Relaxed structures: Al2B2As3Sb

In Al2B2As3Sb, a fraction x of the As atoms was replaced by P. Every composition used one cell of 16 atoms with 6 of these sites, and the atoms and the lattice relaxed.

Al2B2As3Sb (P1), relaxed in PBEsol (VASP):
16
Lattice="-6.26 1.8391 -0.0101 -0.0004 7.3549 0.0004 1.1274 3.677 -6.6274" pbc="T T T"
As -4.735 7.355 -5.667
As -4.735 11.032 -5.667
Al -2.354 7.355 -5.008
Al -2.355 11.032 -5.007
As -1.899 5.516 -3.489
Al 0.515 5.516 -3.463
As -1.899 9.193 -3.488
Al 0.515 9.194 -3.463
Sb -4.93 5.517 -1.855
Sb -4.93 9.194 -1.854
B -2.669 1.839 -1.53
B -2.669 5.516 -1.53
As -2.107 3.677 -0.509
As -2.107 7.355 -0.508
B -0.069 3.678 -0.053
B -0.069 7.355 -0.053

Al2B2AsP2Sb (P1), relaxed in PBEsol (VASP):
16
Lattice="-6.1904 1.765 0.0011 -0.0022 7.0525 0.0002 1.1255 3.5258 -6.4985" pbc="T T T"
B 1.098 3.526 -6.477
B 1.097 7.053 -6.477
P -4.663 7.054 -5.53
P -4.664 10.581 -5.53
Al -2.369 7.053 -4.868
Al -2.37 10.579 -4.867
Al 0.436 5.289 -3.485
Al 0.435 8.815 -3.485
P -1.888 5.29 -3.41
P -1.889 8.816 -3.41
Sb -4.856 5.291 -1.804
Sb -4.857 8.817 -1.804
B -2.583 1.764 -1.56
B -2.584 5.29 -1.56
As -2.063 3.527 -0.48
As -2.064 7.053 -0.48

Al2B2P3Sb (P1), relaxed in PBEsol (VASP):
16
Lattice="-6.1377 1.7108 0.0373 -0.0019 6.8365 0 1.1545 3.4179 -6.4718" pbc="T T T"
B 1.039 6.837 -6.464
B 1.038 10.255 -6.464
P -4.6 6.838 -5.491
P -4.601 10.257 -5.491
Al -2.277 6.837 -4.902
Al -2.278 10.255 -4.902
Al 0.438 5.127 -3.505
Al 0.437 8.545 -3.505
P -1.866 5.128 -3.361
P -1.867 8.546 -3.361
Sb -4.788 5.129 -1.714
Sb -4.789 8.547 -1.714
B -2.502 1.709 -1.466
B -2.503 5.128 -1.466
P -2.025 3.419 -0.472
P -2.026 6.837 -0.472
